Computed properties of Ni3AgBi (P-6m2)

Ni3AgBi was modelled from Ni3InBi (P-6m2; itself made from Ni3InSb by substitution) by replacing In by Ag.

Method
We optimised the atoms and lattice with plane-wave PBE in GPAW, keeping the symmetry. For comparison we relaxed it with the machine-learned potential MACE-MPA-0.

Computing times, on virtual CPUs of a shared server
Method | k-points | One run
PBE (GPAW) | 9×9×7 | 2.8 min on 2 CPUs
r2SCAN+rVV10 (VASP) | 9×9×7 | not given
MACE-MPA-0 | n/a | under 1 s on 1 CPU
One run is the wall time to compute the 5-atom cell from scratch, at fixed geometry with those k-points, plus any analysis of its bands, orbitals and charges, which differs between methods.

A machine-learned potential finds that this structure, once disturbed, distorts and gains at least 56 meV per atom. The density of states is a broadened average over interpolated bands, and can be 20% or more from the value at the Fermi level itself. The properties listed below are for a state with no moment on Ni.

Structure
The crystal is hexagonal (P-6m2). Its primitive cell in POSCAR format:
Ni3AgBi
1.0
4.3217 0 0
-2.1609 3.7427 0
0 0 5.0608
Ni Ag Bi
3 1 1
Direct
0.3333 0.6667 0.7521
0.3333 0.6667 0.2479
0 0 0.5
0 0 0
0.6667 0.3333 0.5

Properties
Formation energy (eV/atom): PBE gives 0.307, MACE-MPA-0 gives 0.310
Volume per atom (Å³): PBE gives 16.37, MACE-MPA-0 gives 16.51
Bulk modulus (GPa): MACE-MPA-0 gives 95
Density of states at E_F (states/eV per atom): PBE gives 0.77
Highest phonon at Γ (cm⁻¹): MACE-MPA-0 gives 222

It has no band gap in PBE, and the states at the Fermi level are mainly Ni d. Local-orbital LDA in the program SIESTA disagrees on the highest TO phonon at Γ, giving 286 cm⁻¹.

Stability
At 0 K, local-orbital LDA in the program SIESTA finds no imaginary vibration at the zone centre, though MACE-MPA-0 finds it unstable, with imaginary vibration in a supercell of 40 atoms (down to 26i cm⁻¹). In PBE it is unstable against its elements.